Trigonal Li2BaCd2Ge2 from first principles

The starting structure is a calculated one from the Open Quantum Materials Database.

Structure relaxed by r2SCAN in the program VASP. Relaxed separately: PBEsol (GPAW) and the machine-learned potential PET-MAD-S 1.6.

Computing times, on virtual CPUs of a shared Intel Xeon server
Method | k-points | One run
r2SCAN (VASP) | 9×9×9 | not given
r2SCAN (GPAW) | 9×9×9 | 7 min on 8 CPUs
PBEsol (GPAW) | 9×9×9 | 4.3 min on 4 CPUs
r2SCAN-L (VASP) | 9×9×9 | not given
TM (VASP) | 9×9×9 | not given
PET-MAD-S 1.6 | n/a | under 1 s on 1 CPU
One run is the wall time to compute the 7-atom cell from scratch, at fixed geometry with those k-points, plus any analysis of its bands, orbitals and charges, which differs between methods.

The density of states is a broadened average over interpolated bands, and can be 20% or more from the value at the Fermi level itself.

data_Li2BaCd2Ge2
_symmetry_space_group_name_H-M 'R-3m'
_symmetry_Int_Tables_number 166
_cell_length_a 4.592
_cell_length_b 4.592
_cell_length_c 26.26
_cell_angle_alpha 90
_cell_angle_beta 90
_cell_angle_gamma 120
loop_
_atom_site_label
_atom_site_fract_x
_atom_site_fract_y
_atom_site_fract_z
Li1 0 0 0.1432
Ge1 0 0 0.2475
Cd1 0 0 0.4385
Ba1 0 0 0

At 0 K, PET-MAD-S 1.6 finds no imaginary vibration in a supercell of 28 atoms.

Formation energy (eV/atom): r2SCAN gives −0.485, PBEsol gives −0.434, PET-MAD-S 1.6 gives −0.498
Volume per atom (Å³): r2SCAN gives 22.84, PBEsol gives 22.08, PET-MAD-S 1.6 gives 23.09
Bulk modulus (GPa): PET-MAD-S 1.6 gives 38
Density of states at E_F (states/eV per atom): r2SCAN gives 0.22, PBEsol gives 0.26

It has no band gap in r2SCAN, and the states at the Fermi level are mainly Ge p and Cd p.

The measured lattice constant a is 4.5929 Å at 200 K (Baranets et al., 2021), while r2SCAN gives 4.592 Å. The measured lattice constant c is 26.119 Å at 200 K (Baranets et al., 2021), while r2SCAN gives 26.260 Å. The measured volume per atom is 22.72 Å³ at 200 K (Baranets et al., 2021), while r2SCAN gives 22.84 Å³.